Crystal record: Sn2Ge2Te3Se5 (P1)

Sn2Ge2Te3Se5 was modelled from SnGeSe4 (P-42c) by replacing 37.5% of the Se by Te in an ordered pattern.

How was it computed?
The geometry is from PBEsol (our DFT code, 420 eV cutoff). Single-point runs followed with the hybrid HSE06 (VASP). Values from the machine-learned potential PET-MAD-S 1.6 and the hybrid HISS (our DFT code) follow a separate relaxation.

Computing times, on virtual CPUs of a shared Intel Xeon server
Method | k-points | One run
PBEsol (our DFT code) | 5×5×3 | 3.8 min on 2 CPUs
HSE06 (VASP) | 3×3×2 | not given
HISS (our DFT code) | 3×3×2 | 3.9 min on 4 CPUs
PET-MAD-S 1.6 | n/a | under 1 s on 1 CPU
One run is the wall time to compute the 12-atom cell from scratch, at fixed geometry with those k-points, plus any analysis of its bands, orbitals and charges, which differs between methods. Semilocal runs correct the energies, forces and stresses of HSE06 (VASP) and HISS (our DFT code) for a coarse k-mesh, and a single run's time leaves them out.

Spin-orbit coupling is left out of the properties listed below, though the crystal holds Te. HISS is a doubly range-separated hybrid on PBE, with exact exchange only at middle range. The HSE06 k-mesh is coarse, which can put its gap about 0.1 eV off.

Where are the atoms?
The crystal is triclinic (P1). Its primitive cell in extended XYZ format, in Å:
12
Lattice="5.9476 0.017 0.0562 0.0173 5.9763 0.0011 0.0935 0.0025 10.3361" pbc="T T T"
Ge 3.058 5.969 2.621
Ge 6.006 2.971 7.888
Te 1.825 1.676 6.423
Te 4.268 4.315 6.513
Te 1.702 1.729 1.248
Se 1.734 4.416 3.847
Se 4.373 1.515 3.883
Se 1.557 4.328 9.09
Se 4.454 1.676 9.158
Se 4.343 4.407 1.368
Sn 5.895 5.992 0.073
Sn 0.088 5.953 5.111

What is known of its stability?
At 0 K, PBEsol finds no imaginary vibration at the zone centre. Its PBEsol energy of mixing from SnGeSe4 and SnGeTe4 in the P-42c structure is +5 meV/atom.

What does the calculation predict?
Property | Method and value
Band gap (eV) | HSE06 gives 0.61, HISS gives 1.35
Formation energy (eV/atom) | PBEsol gives −0.143, PET-MAD-S 1.6 gives −0.245
Volume per atom (Å³) | PBEsol gives 30.61, PET-MAD-S 1.6 gives 32.15, HISS gives 31.93
Bulk modulus (GPa) | PET-MAD-S 1.6 gives 22
Harmonic-mean electron mass (m_e) | HISS gives 0.186
Harmonic-mean hole mass (m_e) | HISS gives 0.42